Relaxed structures from a DFT study of interstitial N in TiO2 (P42/mnm)

They can include metastable forms and reference structures, such as a clean host or a free molecule. Learned potentials proposed many of the starting structures, and made any amorphous part.

A periodic cell (NO52Ti26, charge -3), relaxed in r2SCAN:
79
Lattice="9.1927 0 -2.9531 0 4.5963 -8.8593 4.5963 9.1927 0" pbc="T T T"
O 8.303 10.01 -10.371
Ti 11.441 11.522 -10.404
O 8.331 5.493 -10.345
Ti 6.874 6.788 -10.324
O 10.053 12.874 -10.318
O 10.227 8.428 -10.169
Ti 9.182 4.52 -8.858
Ti 4.229 4.713 -8.861
Ti 0.357 4.862 -8.865
N 2.281 5.35 -8.866
O 5.966 5.989 -8.863
O 10.606 5.969 -8.889
O 3.217 7.834 -8.861
O 7.792 7.772 -8.86
Ti 4.611 9.15 -8.855
O 6.01 10.548 -8.856
O 7.868 12.239 -8.857
O 12.39 12.379 -8.871
Ti 9.179 9.222 -8.843
O 10.551 10.635 -8.819
Ti 2.265 6.821 -7.458
O 5.465 3.694 -7.397
O 8.291 5.495 -7.445
Ti 6.862 6.901 -7.406
O 5.505 8.277 -7.37
O 10.103 8.291 -7.387
O 3.7 10.091 -7.368
O 12.889 10.091 -7.373
Ti 11.446 11.522 -7.415
O 5.494 12.846 -7.397
O 8.277 10.06 -7.338
Ti 6.865 11.447 -7.335
O 3.866 5.623 -7.194
O 3.203 3.184 -5.907
O 7.79 3.217 -5.915
Ti 4.688 4.525 -5.913
Ti 9.172 4.693 -5.912
O 6.085 5.939 -5.871
O 10.571 6.041 -5.948
O 3.22 7.789 -5.886
O 7.822 7.754 -5.911
Ti 4.503 9.204 -5.881
Ti 9.208 9.162 -5.893
O 5.994 10.579 -5.895
O 10.61 10.581 -5.907
O 10.208 3.82 -4.613
Ti 6.977 2.238 -4.463
O 0.904 3.681 -4.454
Ti 2.312 6.861 -4.474
O 10.118 8.265 -4.462
O 8.304 10.067 -4.451
Ti 2.32 2.278 -4.381
O 5.508 3.656 -4.402
O 3.711 5.477 -4.402
O 8.329 5.456 -4.398
Ti 6.957 6.839 -4.423
Ti 11.547 6.864 -4.397
O 5.526 8.274 -4.43
O 12.958 10.098 -4.439
O 6.083 1.335 -2.991
O 3.212 3.187 -2.972
O 7.716 3.24 -2.956
Ti 9.329 4.267 -2.955
Ti 4.58 4.535 -2.969
O 10.603 5.945 -2.962
O 6.013 5.968 -2.957
O 3.22 7.775 -2.963
O 12.347 7.772 -2.953
O 1.415 1.372 -2.935
O 9.979 2.277 -2.948
O 7.821 7.765 -2.937
Ti 4.639 9.071 -2.948
Ti 9.265 9.122 -2.943
O 3.866 1.03 -1.672
O 5.494 3.666 -1.466
O 3.718 5.489 -1.483
Ti 6.958 6.759 -1.489
O 5.506 8.25 -1.476
Ti 2.251 2.229 -1.404

A periodic cell (NO52Ti26, charge -1), relaxed in r2SCAN:
79
Lattice="9.1927 0 -2.9531 0 4.5963 -8.8593 4.5963 9.1927 0" pbc="T T T"
Ti 13.759 13.786 -11.801
O 8.266 5.443 -10.3
Ti 6.914 6.881 -10.324
O 10.147 8.415 -10.266
O 8.288 10.106 -10.334
Ti 11.515 11.501 -10.317
O 10.11 12.873 -10.308
O 10.586 5.972 -8.876
O 3.185 7.787 -8.85
O 7.808 7.794 -8.857
Ti 9.207 4.541 -8.833
Ti 4.589 4.628 -8.844
N 1.821 5.504 -8.848
O 6.015 5.99 -8.841
Ti 4.558 9.118 -8.846
Ti 9.191 9.201 -8.849
O 6.01 10.567 -8.842
O 10.588 10.615 -8.833
O 7.775 12.418 -8.842
O 12.392 12.374 -8.829
O 5.507 3.681 -7.377
O 8.303 5.505 -7.384
Ti 2.241 6.847 -7.387
Ti 6.934 6.86 -7.362
O 5.499 8.274 -7.377
O 10.096 8.293 -7.379
O 3.7 10.076 -7.369
O 12.887 10.069 -7.379
Ti 6.861 11.457 -7.364
Ti 11.488 11.459 -7.363
O 3.813 5.532 -7.314
O 8.301 10.106 -7.347
O 5.442 12.799 -7.324
O 3.203 3.194 -5.885
O 7.814 3.191 -5.885
Ti 4.625 4.576 -5.911
Ti 9.199 4.58 -5.879
O 6.038 5.971 -5.879
O 10.588 6.016 -5.916
O 3.211 7.767 -5.901
O 7.805 7.796 -5.894
Ti 4.6 9.165 -5.907
Ti 9.194 9.17 -5.906
O 6.01 10.561 -5.875
O 10.594 10.59 -5.887
O 10.154 3.818 -4.469
Ti 2.36 2.293 -4.411
Ti 6.883 2.306 -4.41
O 0.905 3.681 -4.409
O 5.52 3.679 -4.398
O 3.698 5.472 -4.415
O 8.299 5.507 -4.403
Ti 2.336 6.891 -4.438
Ti 6.892 6.888 -4.397
Ti 11.472 6.875 -4.44
O 5.501 8.271 -4.426
O 10.122 8.287 -4.437
O 12.869 10.038 -4.447
O 8.308 10.079 -4.412
O 3.2 7.772 -2.969
O 1.395 1.375 -2.923
O 6.042 1.376 -2.95
O 10.039 1.941 -2.941
O 3.214 3.164 -2.938
O 7.821 3.201 -2.935
Ti 4.589 4.583 -2.933
Ti 9.204 4.632 -2.925
O 6.002 5.972 -2.948
O 10.593 6.019 -2.941
O 7.801 7.798 -2.932
O 12.41 7.77 -2.945
Ti 4.59 9.171 -2.946
Ti 9.21 9.16 -2.926
O 3.819 0.934 -1.516
Ti 2.239 2.245 -1.451
O 5.497 3.674 -1.462
O 3.7 5.479 -1.468
O 5.441 8.207 -1.51
Ti 6.86 6.898 -1.437

A periodic cell (NO52Ti26, charge +1), relaxed in r2SCAN:
79
Lattice="9.1927 0 -2.9531 0 4.5963 -8.8593 4.5963 9.1927 0" pbc="T T T"
O 8.273 5.437 -10.346
Ti 6.829 6.892 -10.311
O 10.098 8.264 -10.337
O 8.258 10.014 -10.324
Ti 11.331 11.519 -10.289
O 10.073 12.916 -10.31
O 1.295 5.941 -8.952
O 5.983 5.984 -8.876
O 3.212 7.73 -8.873
O 7.929 12.219 -8.904
O 12.435 12.362 -8.89
Ti 4.343 4.66 -8.794
Ti 9.126 4.709 -8.774
O 10.579 6.007 -8.812
O 7.804 7.736 -8.84
Ti 9.232 9.058 -8.845
Ti 4.52 9.173 -8.833
O 5.961 10.606 -8.84
O 10.579 10.574 -8.838
N 2.1 5.051 -8.197
O 1.263 4.043 -7.679
O 5.496 3.687 -7.405
O 8.292 5.488 -7.373
Ti 6.777 6.9 -7.384
O 5.493 8.289 -7.365
O 10.112 8.275 -7.361
O 8.299 10.028 -7.378
O 3.657 10.052 -7.393
O 12.895 10.087 -7.374
Ti 7.016 11.346 -7.432
Ti 11.492 11.526 -7.399
Ti 2.31 6.841 -7.319
O 4.031 5.706 -7.198
O 5.952 10.667 -5.969
O 3.233 3.2 -5.944
O 7.79 3.206 -5.908
Ti 9.205 4.538 -5.869
Ti 4.709 4.556 -5.899
O 10.597 5.961 -5.901
O 3.192 7.808 -5.868
O 7.817 7.795 -5.924
Ti 4.515 9.247 -5.912
Ti 9.26 9.188 -5.87
O 10.585 10.603 -5.916
O 6.134 5.941 -5.832
Ti 2.305 2.326 -4.522
O 0.894 3.702 -4.452
Ti 6.997 6.942 -4.477
O 5.529 8.306 -4.456
O 12.851 10.082 -4.495
Ti 6.873 2.307 -4.418
O 5.532 3.685 -4.375
O 10.098 3.66 -4.43
O 3.736 5.488 -4.423
O 8.339 5.493 -4.416
Ti 11.428 6.808 -4.447
Ti 2.402 6.888 -4.387
O 10.094 8.274 -4.406
O 8.288 10.082 -4.439
Ti 13.484 9.149 -3.058
O 1.418 1.411 -2.988
O 6.002 1.376 -2.956
O 3.21 3.219 -3.006
O 7.811 3.151 -2.959
O 6.007 5.996 -2.955
Ti 4.717 9.185 -3.002
Ti 9.12 4.593 -2.896
Ti 4.659 4.666 -2.947
O 10.564 5.975 -2.936
O 12.368 7.724 -2.931
O 3.206 7.76 -2.918
O 7.813 7.787 -2.916
Ti 9.18 9.189 -2.928
Ti 2.351 2.423 -1.595
O 3.664 0.914 -1.492
O 5.503 3.692 -1.472
O 3.681 5.464 -1.461
Ti 6.853 6.884 -1.485
O 5.476 8.281 -1.484

A periodic cell (NO52Ti26, charge +3), relaxed in r2SCAN:
79
Lattice="9.1927 0 -2.9531 0 4.5963 -8.8593 4.5963 9.1927 0" pbc="T T T"
O 8.248 5.454 -10.356
Ti 6.864 6.951 -10.328
O 10.129 8.234 -10.34
O 8.283 10.039 -10.294
Ti 11.395 11.438 -10.257
O 10.105 12.889 -10.338
O 1.175 5.763 -9.044
O 6.042 5.988 -8.86
Ti 9.243 9.062 -8.873
Ti 4.593 9.24 -8.858
O 7.83 12.403 -8.872
O 12.42 12.372 -8.891
Ti 4.725 4.611 -8.846
O 10.587 6.046 -8.824
O 3.17 7.735 -8.845
O 7.826 7.753 -8.842
O 5.969 10.645 -8.81
O 10.59 10.556 -8.816
Ti 9.08 4.76 -8.719
N 1.693 5.193 -8.045
O 1.089 4.124 -7.693
O 5.523 3.683 -7.383
O 5.496 8.304 -7.377
O 3.655 10.033 -7.373
O 8.329 10.031 -7.383
O 12.917 10.102 -7.384
Ti 7.139 11.355 -7.425
Ti 11.539 11.48 -7.372
O 8.27 5.503 -7.327
O 3.921 5.615 -7.329
Ti 11.507 6.876 -7.281
Ti 6.828 6.957 -7.342
O 10.118 8.269 -7.349
Ti 2.515 7.027 -7.209
O 5.981 10.681 -5.982
O 3.205 3.225 -5.945
O 7.784 3.197 -5.899
Ti 4.621 4.605 -5.91
O 10.577 5.937 -5.896
O 6.056 5.997 -5.856
O 7.813 7.794 -5.904
Ti 4.638 9.307 -5.907
O 10.558 10.608 -5.925
Ti 9.207 4.459 -5.826
O 3.266 7.821 -5.797
Ti 9.292 9.151 -5.845
O 12.766 10.09 -4.576
Ti 2.269 2.316 -4.495
O 0.873 3.71 -4.463
O 5.545 8.323 -4.453
Ti 6.785 2.335 -4.425
O 10.102 3.637 -4.404
O 5.506 3.718 -4.4
O 3.716 5.495 -4.432
O 8.314 5.475 -4.408
Ti 11.383 6.773 -4.414
Ti 6.984 6.883 -4.45
O 10.089 8.267 -4.39
O 8.288 10.092 -4.44
Ti 13.236 9.161 -3.121
O 1.431 1.415 -2.962
O 3.217 3.23 -3.015
O 7.798 3.153 -2.96
Ti 4.657 4.711 -2.964
Ti 4.682 9.146 -3.016
O 6.013 1.373 -2.949
Ti 9.124 4.603 -2.884
O 10.545 5.944 -2.922
O 6.004 6.019 -2.934
O 12.342 7.64 -2.932
O 3.193 7.739 -2.905
O 7.786 7.81 -2.907
Ti 9.115 9.227 -2.921
Ti 2.434 2.422 -1.607
O 5.49 3.704 -1.462
O 3.669 5.45 -1.46
O 5.389 8.275 -1.462
O 3.691 0.918 -1.442
Ti 6.834 6.982 -1.446

A periodic cell (NO52Ti26, charge -2, atomic moments summing to 0.8 μB), relaxed in r2SCAN:
79
Lattice="9.1927 0 -2.9531 0 4.5963 -8.8593 4.5963 9.1927 0" pbc="T T T"
O 8.313 10.046 -10.366
Ti 11.458 11.527 -10.382
O 8.301 5.47 -10.328
Ti 6.883 6.807 -10.331
O 10.079 12.884 -10.313
O 10.214 8.424 -10.207
Ti 4.358 4.693 -8.854
Ti 0.205 4.755 -8.861
N 2.123 5.364 -8.865
O 5.991 5.992 -8.858
O 10.606 5.967 -8.888
O 3.211 7.803 -8.863
O 7.804 7.783 -8.865
Ti 4.6 9.138 -8.857
O 6.023 10.55 -8.857
O 7.828 12.342 -8.859
O 12.397 12.377 -8.858
Ti 9.188 4.522 -8.839
Ti 9.182 9.217 -8.843
O 10.572 10.631 -8.833
O 5.484 3.698 -7.404
O 8.302 5.5 -7.427
Ti 2.258 6.813 -7.437
Ti 6.876 6.912 -7.402
O 5.506 8.275 -7.378
O 10.105 8.295 -7.389
O 3.706 10.087 -7.377
O 8.293 10.086 -7.355
O 12.892 10.083 -7.382
Ti 11.462 11.508 -7.412
O 5.467 12.821 -7.375
Ti 6.855 11.448 -7.34
O 3.861 5.592 -7.24
O 3.207 3.188 -5.907
O 7.8 3.213 -5.909
Ti 4.69 4.528 -5.905
Ti 9.176 4.686 -5.906
O 6.082 5.95 -5.878
O 10.582 6.037 -5.936
O 3.216 7.776 -5.901
O 7.824 7.77 -5.91
Ti 4.505 9.2 -5.892
Ti 9.214 9.173 -5.903
O 6.006 10.574 -5.894
O 10.606 10.594 -5.909
O 10.199 3.814 -4.573
Ti 6.973 2.245 -4.462
Ti 2.318 6.861 -4.459
O 10.126 8.28 -4.459
O 12.921 10.072 -4.454
Ti 2.332 2.285 -4.393
O 0.911 3.681 -4.44
O 5.519 3.667 -4.402
O 3.713 5.474 -4.415
O 8.334 5.472 -4.393
Ti 6.95 6.856 -4.428
Ti 11.559 6.877 -4.407
O 5.523 8.271 -4.44
O 8.312 10.071 -4.441
O 6.069 1.356 -2.982
O 3.216 3.177 -2.961
O 7.767 3.225 -2.955
Ti 9.324 4.347 -2.957
Ti 4.58 4.538 -2.966
O 6.017 5.971 -2.959
O 10.616 5.98 -2.959
O 3.216 7.773 -2.975
O 12.383 7.792 -2.953
Ti 4.644 9.077 -2.961
Ti 9.258 9.127 -2.955
O 1.415 1.367 -2.937
O 9.998 2.153 -2.947
O 7.819 7.781 -2.937
O 3.861 0.995 -1.614
O 5.499 3.672 -1.47
O 3.717 5.488 -1.482
Ti 6.938 6.772 -1.493
O 5.472 8.223 -1.495
Ti 2.246 2.215 -1.426

A periodic cell (NO52Ti26, atomic moments summing to 0.8 μB), relaxed in r2SCAN:
79
Lattice="9.1927 0 -2.9531 0 4.5963 -8.8593 4.5963 9.1927 0" pbc="T T T"
O 10.009 6.426 -11.762
O 8.23 5.418 -10.281
Ti 6.91 6.9 -10.334
O 10.145 8.394 -10.274
O 8.285 10.093 -10.33
Ti 11.497 11.471 -10.294
O 10.107 12.878 -10.312
O 10.589 5.986 -8.892
O 3.183 7.789 -8.855
O 7.809 7.783 -8.854
Ti 4.65 4.629 -8.833
Ti 9.223 4.578 -8.848
N 1.76 5.479 -8.788
O 6.009 5.991 -8.834
Ti 4.615 9.19 -8.846
Ti 9.19 9.184 -8.845
O 6.004 10.578 -8.849
O 10.582 10.605 -8.827
O 7.781 12.398 -8.84
O 12.388 12.359 -8.828
O 5.508 3.679 -7.367
O 8.3 5.49 -7.373
Ti 6.938 6.86 -7.362
O 5.501 8.279 -7.38
O 10.095 8.287 -7.375
O 3.694 10.068 -7.363
O 8.288 10.092 -7.353
O 12.887 10.068 -7.38
Ti 6.903 11.493 -7.396
Ti 11.514 11.469 -7.373
O 3.808 5.526 -7.318
Ti 2.334 6.941 -7.349
Ti 11.479 6.862 -7.347
O 5.441 12.803 -7.327
O 3.197 3.188 -5.889
O 7.814 3.181 -5.885
Ti 9.19 4.549 -5.884
Ti 4.598 4.565 -5.901
O 6.033 5.98 -5.877
O 10.584 5.998 -5.912
O 3.222 7.764 -5.894
O 7.806 7.789 -5.894
Ti 4.617 9.159 -5.902
Ti 9.22 9.21 -5.904
O 6.001 10.557 -5.884
O 10.581 10.59 -5.888
Ti 2.289 2.244 -4.458
O 10.146 3.766 -4.45
Ti 6.909 6.904 -4.452
O 12.837 10.022 -4.459
Ti 6.87 2.295 -4.409
O 0.908 3.675 -4.409
O 5.522 3.689 -4.4
O 3.698 5.473 -4.416
O 8.299 5.493 -4.406
Ti 11.476 6.885 -4.416
O 5.512 8.278 -4.418
O 10.108 8.285 -4.426
O 8.297 10.076 -4.412
O 3.224 3.181 -2.963
O 3.19 7.761 -2.969
O 1.406 1.395 -2.903
O 6.018 1.39 -2.945
O 7.812 3.183 -2.933
Ti 9.196 4.641 -2.933
Ti 4.645 4.653 -2.943
O 6.01 5.981 -2.945
O 10.582 6.004 -2.941
O 12.386 7.743 -2.943
O 7.807 7.797 -2.931
Ti 4.585 9.179 -2.941
Ti 9.201 9.169 -2.927
Ti 13.716 9.154 -2.942
Ti 2.386 2.379 -1.552
O 3.776 0.926 -1.488
O 5.499 3.682 -1.46
O 3.697 5.478 -1.47
Ti 6.889 6.927 -1.473
O 5.443 8.215 -1.511

A periodic cell (NO52Ti26, charge +2, atomic moments summing to 0.8 μB), relaxed in r2SCAN:
79
Lattice="9.1927 0 -2.9531 0 4.5963 -8.8593 4.5963 9.1927 0" pbc="T T T"
O 8.234 5.471 -10.334
Ti 6.855 6.958 -10.328
O 10.113 8.252 -10.331
O 8.283 10.041 -10.306
Ti 11.386 11.459 -10.279
O 10.109 12.9 -10.331
O 1.194 5.834 -9.007
O 6.037 5.99 -8.866
O 3.171 7.732 -8.852
Ti 9.223 9.1 -8.858
O 7.854 12.362 -8.882
O 12.434 12.363 -8.888
Ti 4.682 4.63 -8.837
Ti 9.102 4.735 -8.756
O 10.565 6.036 -8.784
O 7.814 7.768 -8.838
Ti 4.562 9.219 -8.849
O 5.967 10.625 -8.825
O 10.587 10.569 -8.828
N 1.83 5.119 -8.067
O 1.098 4.062 -7.64
O 5.524 3.676 -7.387
O 5.494 8.292 -7.375
O 10.112 8.287 -7.35
O 3.656 10.04 -7.378
O 8.309 10.056 -7.38
O 12.9 10.08 -7.386
Ti 7.076 11.391 -7.429
Ti 11.542 11.49 -7.378
O 8.276 5.498 -7.349
O 3.983 5.643 -7.298
Ti 6.838 6.943 -7.345
Ti 2.406 6.953 -7.259
O 5.965 10.664 -5.965
O 3.202 3.225 -5.939
O 7.789 3.199 -5.903
Ti 4.639 4.598 -5.916
O 10.582 5.954 -5.893
O 7.81 7.801 -5.905
Ti 9.271 9.176 -5.859
Ti 4.612 9.268 -5.914
O 10.566 10.608 -5.92
Ti 9.204 4.499 -5.842
O 6.084 5.976 -5.846
O 3.225 7.79 -5.844
Ti 2.268 2.328 -4.489
O 0.882 3.703 -4.451
O 5.526 8.305 -4.451
O 12.793 10.087 -4.543
Ti 6.806 2.329 -4.424
O 10.095 3.648 -4.417
O 5.51 3.704 -4.391
O 3.718 5.493 -4.425
O 8.321 5.485 -4.411
Ti 11.406 6.811 -4.431
Ti 2.326 6.884 -4.364
Ti 6.974 6.896 -4.448
O 10.086 8.278 -4.398
O 8.288 10.096 -4.434
Ti 13.336 9.191 -3.07
O 1.416 1.4 -2.978
O 3.205 3.214 -2.989
O 7.798 3.165 -2.959
Ti 4.644 4.691 -2.96
Ti 4.674 9.151 -2.998
O 6.004 1.385 -2.948
Ti 9.132 4.606 -2.893
O 6.005 6.005 -2.941
O 10.556 5.959 -2.928
O 12.355 7.685 -2.932
O 3.189 7.751 -2.907
O 7.795 7.807 -2.912
Ti 9.128 9.226 -2.933
Ti 2.384 2.387 -1.584
O 5.487 3.701 -1.461
O 3.672 5.461 -1.46
Ti 6.827 6.969 -1.455
O 5.417 8.267 -1.475
O 3.69 0.906 -1.44

A periodic cell (NO52Ti26, charge +3), relaxed in r2SCAN:
79
Lattice="9.1927 0 -2.9531 0 4.5963 -8.8593 4.5963 9.1927 0" pbc="T T T"
Ti 6.903 6.961 -10.431
O 10.118 8.283 -10.4
O 8.252 5.544 -10.331
O 8.318 10.085 -10.332
Ti 11.388 11.532 -10.345
O 10.119 12.924 -10.326
Ti 9.353 9.094 -8.979
O 5.859 10.527 -9.019
O 1.351 6.016 -8.877
O 6.037 6.049 -8.853
O 7.824 7.872 -8.851
Ti 4.543 8.976 -8.931
O 10.677 10.565 -8.89
O 12.487 12.37 -8.892
Ti 4.798 4.727 -8.827
Ti 9.122 4.731 -8.813
O 10.559 6.038 -8.842
O 3.168 7.748 -8.849
O 7.975 12.123 -8.71
N 7.625 11.342 -7.761
O 8.396 10.389 -7.505
O 5.556 3.722 -7.39
O 0.918 3.875 -7.387
O 3.696 5.463 -7.407
O 8.289 5.531 -7.354
Ti 2.283 6.756 -7.4
Ti 6.976 7.014 -7.398
O 5.497 8.283 -7.397
O 10.069 8.346 -7.371
O 12.893 10.043 -7.382
O 3.858 10.173 -7.377
Ti 5.449 11.287 -7.391
Ti 11.62 11.452 -7.412
Ti 11.491 6.885 -7.33
O 7.828 3.188 -5.921
Ti 4.619 4.55 -5.947
Ti 9.259 4.539 -5.924
O 6.02 6.042 -5.924
O 10.592 6.022 -5.897
O 3.153 7.779 -5.938
O 7.813 7.871 -5.91
O 10.59 10.616 -5.93
O 3.292 3.267 -5.759
Ti 4.552 8.982 -5.835
Ti 9.351 9.13 -5.765
O 5.952 10.507 -5.815
Ti 2.366 2.338 -4.525
Ti 6.834 2.332 -4.472
O 0.909 3.724 -4.456
O 8.315 5.519 -4.453
Ti 6.921 6.846 -4.533
O 12.862 10.097 -4.463
O 5.539 3.744 -4.42
O 10.111 3.711 -4.437
O 3.71 5.547 -4.425
Ti 11.591 6.85 -4.412
O 5.493 8.243 -4.392
O 10.129 8.304 -4.371
O 8.321 10.085 -4.426
Ti 9.09 0.115 -2.992
O 1.396 1.389 -2.952
O 5.997 1.437 -2.951
O 7.811 3.218 -2.982
Ti 4.509 4.58 -3.015
Ti 9.153 4.663 -2.994
O 6.002 5.981 -2.977
O 3.205 3.176 -2.948
O 10.613 6.005 -2.939
O 3.194 7.794 -2.933
O 7.796 7.793 -2.929
O 12.493 7.753 -2.92
Ti 4.668 9.193 -2.925
Ti 9.07 9.228 -2.889
Ti 6.81 6.829 -1.607
Ti 2.23 2.285 -1.521
O 5.48 3.672 -1.515
O 3.656 5.438 -1.491
O 3.669 0.858 -1.405
O 5.529 8.313 -1.444

A periodic cell (NO52Ti26, charge +2, atomic moments summing to 0.8 μB), relaxed in r2SCAN:
79
Lattice="9.1927 0 -2.9531 0 4.5963 -8.8593 4.5963 9.1927 0" pbc="T T T"
Ti 7.039 6.901 -10.376
O 8.332 5.51 -10.311
O 10.078 8.343 -10.34
O 8.241 10.076 -10.329
Ti 11.548 11.377 -10.291
O 9.784 12.73 -10.243
N 9.054 13.037 -9.166
O 7.974 12.304 -8.979
Ti 9.19 4.562 -8.856
Ti 4.7 9.252 -8.87
O 12.362 12.404 -8.864
Ti 4.354 5.9 -8.844
O 1.358 5.995 -8.837
O 6.134 6.005 -8.839
O 10.534 6.004 -8.795
O 3.295 7.58 -8.826
O 7.83 7.831 -8.848
Ti 9.184 9.264 -8.832
O 6.018 10.614 -8.834
O 10.589 10.6 -8.812
O 0.926 3.692 -7.372
O 8.295 5.496 -7.356
O 5.491 8.25 -7.382
O 10.077 8.296 -7.379
O 3.666 10.048 -7.38
O 12.887 10.073 -7.393
Ti 11.478 11.561 -7.36
Ti 2.095 6.945 -7.279
Ti 7.041 6.967 -7.342
O 8.31 10.105 -7.348
Ti 6.875 11.449 -7.275
O 3.583 5.513 -7.235
O 5.599 3.621 -7.1
O 3.171 3.194 -5.875
Ti 4.648 4.577 -5.917
Ti 9.142 4.577 -5.904
O 5.988 6.02 -5.917
O 10.58 6.001 -5.86
O 3.153 7.793 -5.883
O 7.803 7.817 -5.864
Ti 4.557 9.075 -5.882
Ti 9.293 9.173 -5.931
O 10.641 10.528 -5.856
O 5.989 10.58 -5.921
O 7.855 3.153 -5.834
Ti 6.827 6.896 -4.452
Ti 2.291 2.321 -4.411
Ti 6.843 2.274 -4.405
O 0.869 3.689 -4.422
O 5.469 3.659 -4.358
O 10.087 3.764 -4.389
O 3.691 5.504 -4.375
O 8.261 5.515 -4.43
Ti 2.336 6.816 -4.354
Ti 11.467 6.877 -4.385
O 5.453 8.275 -4.411
O 10.067 8.29 -4.382
O 8.275 10.112 -4.423
O 12.882 10.071 -4.388
O 1.315 1.415 -2.965
O 7.808 3.207 -2.957
O 3.106 3.25 -2.954
O 5.967 5.97 -2.964
O 7.721 7.81 -2.959
Ti 4.486 9.243 -2.965
Ti 9.111 9.23 -3.025
O 6.025 1.358 -2.888
Ti 4.515 4.512 -2.931
Ti 9.118 4.708 -2.949
O 10.554 6.019 -2.917
O 3.163 7.793 -2.906
O 12.333 7.809 -2.878
O 3.591 1.054 -1.656
Ti 6.801 6.879 -1.58
Ti 2.061 2.315 -1.49
O 5.476 3.659 -1.44
O 3.681 5.481 -1.407
O 5.476 8.275 -1.446
Ti 4.58 9.124 -0.006

A periodic cell (NO52Ti26, charge +2, atomic moments summing to 0.8 μB), relaxed in r2SCAN:
79
Lattice="9.1927 0 -2.9531 0 4.5963 -8.8593 4.5963 9.1927 0" pbc="T T T"
O 8.296 5.493 -10.281
Ti 6.916 6.849 -10.274
O 10.101 8.286 -10.294
O 8.273 10.071 -10.325
Ti 11.47 11.591 -10.321
O 10.11 12.936 -10.311
Ti 4.558 4.607 -8.861
O 10.593 5.985 -8.851
Ti 4.723 9.183 -8.879
O 6.003 10.596 -8.866
O 7.777 12.425 -8.885
Ti 0.112 4.623 -8.793
Ti 9.14 4.571 -8.814
O 1.425 6 -8.819
O 5.986 6.026 -8.811
O 3.226 7.805 -8.808
O 7.785 7.806 -8.806
Ti 9.163 9.286 -8.836
O 10.567 10.62 -8.835
O 12.402 12.385 -8.83
O 0.898 3.698 -7.351
O 5.488 3.727 -7.355
O 3.701 5.518 -7.368
Ti 6.925 6.942 -7.357
O 10.102 8.276 -7.393
O 3.686 10.105 -7.373
O 8.315 10.11 -7.352
O 12.843 10.102 -7.392
Ti 6.914 11.476 -7.399
Ti 11.404 11.52 -7.357
O 8.288 5.48 -7.338
Ti 11.366 6.832 -7.34
Ti 2.317 6.936 -7.276
O 5.497 8.324 -7.335
O 3.216 3.219 -5.95
Ti 4.497 9.307 -5.98
O 5.995 10.637 -5.957
O 7.785 3.195 -5.858
Ti 9.22 4.489 -5.897
Ti 4.621 4.723 -5.906
O 10.556 5.956 -5.869
O 7.797 7.829 -5.851
Ti 9.266 9.14 -5.873
O 10.733 10.511 -5.902
O 5.964 6.074 -5.826
O 3.248 7.775 -5.839
Ti 2.427 2.355 -4.535
O 8.587 10.253 -4.506
Ti 6.818 2.389 -4.375
O 0.921 3.658 -4.401
O 5.465 3.707 -4.419
O 10.101 3.653 -4.404
O 3.651 5.461 -4.406
O 8.316 5.469 -4.4
Ti 7.059 6.782 -4.388
O 10.09 8.252 -4.393
O 8.196 0.917 -4.261
Ti 11.444 6.786 -4.315
O 5.673 8.673 -4.136
N 6.416 9.711 -3.705
O 5.957 6.04 -2.971
Ti 9.217 9.267 -2.964
O 5.999 1.418 -2.879
O 3.173 3.145 -2.939
O 7.782 3.205 -2.924
Ti 9.176 4.537 -2.855
Ti 4.546 4.627 -2.944
O 10.573 5.967 -2.889
O 3.14 7.707 -2.927
O 7.843 7.777 -2.916
O 12.367 7.761 -2.935
O 1.17 1.258 -2.797
Ti 4.089 9.234 -2.816
O 3.674 0.909 -1.484
O 5.501 3.707 -1.477
Ti 6.8 7.01 -1.506
O 5.392 8.288 -1.458
O 3.678 5.455 -1.449
Ti 2.374 2.398 -1.344

A periodic cell (NO52Ti26, atomic moments summing to 0.8 μB), relaxed in r2SCAN:
79
Lattice="9.1927 0 -2.9531 0 4.5963 -8.8593 4.5963 9.1927 0" pbc="T T T"
O 9.891 7.835 -10.809
O 8.346 5.525 -10.349
Ti 6.884 6.929 -10.341
O 8.333 10.072 -10.332
Ti 11.509 11.487 -10.303
O 10.132 12.887 -10.317
N 10.485 8.414 -9.794
Ti 0.049 4.621 -8.86
Ti 9.186 4.631 -8.869
O 1.532 5.814 -8.933
Ti 4.631 4.569 -8.83
O 6.045 5.993 -8.846
O 10.635 5.972 -8.832
O 3.212 7.793 -8.843
O 7.837 7.825 -8.841
Ti 4.622 9.191 -8.838
O 6.034 10.576 -8.829
O 10.548 10.699 -8.799
O 7.83 12.372 -8.842
O 12.426 12.393 -8.85
Ti 9.031 9.345 -8.746
O 0.906 3.686 -7.364
O 3.755 5.475 -7.373
O 8.323 5.503 -7.384
Ti 2.368 6.842 -7.387
Ti 6.934 6.871 -7.364
Ti 11.472 6.928 -7.368
O 5.539 8.299 -7.382
O 12.893 10.077 -7.378
Ti 11.503 11.498 -7.37
O 5.537 3.719 -7.343
O 10.113 8.305 -7.302
O 3.699 10.056 -7.328
Ti 6.861 11.536 -7.334
O 8.306 10.138 -7.244
Ti 9.289 4.541 -5.958
O 3.205 3.218 -5.882
O 7.828 3.2 -5.892
Ti 4.617 4.613 -5.873
O 6.005 6.023 -5.885
O 10.635 5.982 -5.883
O 7.816 7.803 -5.888
Ti 4.61 9.127 -5.907
O 6.026 10.591 -5.876
O 10.62 10.59 -5.884
O 3.415 7.666 -5.793
Ti 9.281 9.172 -5.839
O 8.297 5.523 -4.502
O 8.326 0.916 -4.4
Ti 2.361 2.256 -4.424
Ti 6.922 2.335 -4.421
O 0.927 3.688 -4.442
O 5.495 3.688 -4.427
O 10.094 3.7 -4.446
O 3.717 5.468 -4.378
Ti 11.556 6.898 -4.41
Ti 6.89 6.974 -4.427
O 5.56 8.33 -4.366
O 10.13 8.277 -4.382
O 8.323 10.088 -4.377
Ti 9.101 4.749 -3.08
O 7.693 3.281 -2.979
Ti 4.609 4.611 -2.955
Ti 4.581 9.247 -2.955
O 1.408 1.407 -2.932
O 6.039 1.391 -2.93
O 3.228 3.187 -2.928
O 6.042 5.971 -2.94
O 10.603 5.958 -2.92
O 3.218 7.8 -2.92
O 7.837 7.776 -2.921
O 12.417 7.769 -2.921
Ti 9.227 9.203 -2.898
O 3.761 0.91 -1.461
Ti 2.321 2.303 -1.469
Ti 6.859 6.937 -1.468
O 5.488 8.246 -1.49
O 5.505 3.684 -1.43
O 3.733 5.497 -1.449
